Relaxed structures: Li2TaNbO6

In Li2TaNbO6, every Li atom was replaced by H, Na, K or Ag. Each began in the structure of Li2TaNbO6, and the atoms and the lattice relaxed within its symmetry.

Li2TaNbO6 (R-3), relaxed in r2SCAN+rVV10:
{"group": "R-3", "cell": {"a": 5.148, "c": 13.712}, "sites": [["Li", "6c", 0, 0, 0.2212], ["Nb", "3b", 0, 0, 0.5], ["O", "18f", 0.0056, 0.3786, 0.7523], ["Ta", "3a", 0, 0, 0]]}

H2TaNbO6 (R-3), unstable to distortion according to a learned potential, relaxed in r2SCAN:
{"group": "R-3", "cell": {"a": 4.649, "c": 14.301}, "sites": [["H", "6c", 0, 0, 0.25], ["Nb", "3b", 0, 0, 0.5], ["O", "18f", 0.0001, 0.3139, 0.7499], ["Ta", "3a", 0, 0, 0]]}

H2TaNbO6 (R-3), unstable to distortion according to a learned potential, relaxed in PBEsol:
{"group": "R-3", "cell": {"a": 4.644, "c": 14.255}, "sites": [["H", "6c", 0, 0, 0.2499], ["Nb", "3b", 0, 0, 0.5], ["O", "18f", 0.0002, 0.6869, 0.25], ["Ta", "3a", 0, 0, 0]]}

H2TaNbO6 (R-3), unstable to distortion according to a learned potential, relaxed in r2SCAN+rVV10:
{"group": "R-3", "cell": {"a": 4.642, "c": 14.254}, "sites": [["H", "6c", 0, 0, 0.25], ["Nb", "3b", 0, 0, 0.5], ["O", "18f", 0.0001, 0.3133, 0.7499], ["Ta", "3a", 0, 0, 0]]}

Na2TaNbO6 (R-3), relaxed in r2SCAN:
{"group": "R-3", "cell": {"a": 5.492, "c": 13.583}, "sites": [["Na", "6c", 0, 0, 0.2499], ["Nb", "3b", 0, 0, 0.5], ["O", "18f", 0.0002, 0.5657, 0.75], ["Ta", "3a", 0, 0, 0]]}

Na2TaNbO6 (R-3), relaxed in r2SCAN+rVV10:
{"group": "R-3", "cell": {"a": 5.476, "c": 13.54}, "sites": [["Na", "6c", 0, 0, 0.2499], ["Nb", "3b", 0, 0, 0.5], ["O", "18f", 0.0002, 0.5686, 0.75], ["Ta", "3a", 0, 0, 0]]}

K2TaNbO6 (Fm-3m), relaxed in r2SCAN:
{"group": "Fm-3m", "cell": {"a": 7.987}, "sites": [["K", "8c", 0.25, 0.25, 0.25], ["Nb", "4b", 0, 0, 0.5], ["O", "24e", 0, 0, 0.2498], ["Ta", "4a", 0, 0, 0]]}

K2TaNbO6 (Fm-3m), relaxed in r2SCAN+rVV10:
{"group": "Fm-3m", "cell": {"a": 7.968}, "sites": [["K", "8c", 0.25, 0.25, 0.25], ["Nb", "4b", 0, 0, 0.5], ["O", "24e", 0, 0, 0.2498], ["Ta", "4a", 0, 0, 0]]}

Ag2TaNbO6 (R-3), relaxed in r2SCAN:
{"group": "R-3", "cell": {"a": 5.519, "c": 13.779}, "sites": [["Ag", "6c", 0, 0, 0.2501], ["Nb", "3b", 0, 0, 0.5], ["O", "18f", 0.0002, 0.5598, 0.7499], ["Ta", "3a", 0, 0, 0]]}

Ag2TaNbO6 (R-3), relaxed in r2SCAN+rVV10:
{"group": "R-3", "cell": {"a": 5.501, "c": 13.739}, "sites": [["Ag", "6c", 0, 0, 0.2501], ["Nb", "3b", 0, 0, 0.5], ["O", "18f", 0.0002, 0.5626, 0.7499], ["Ta", "3a", 0, 0, 0]]}
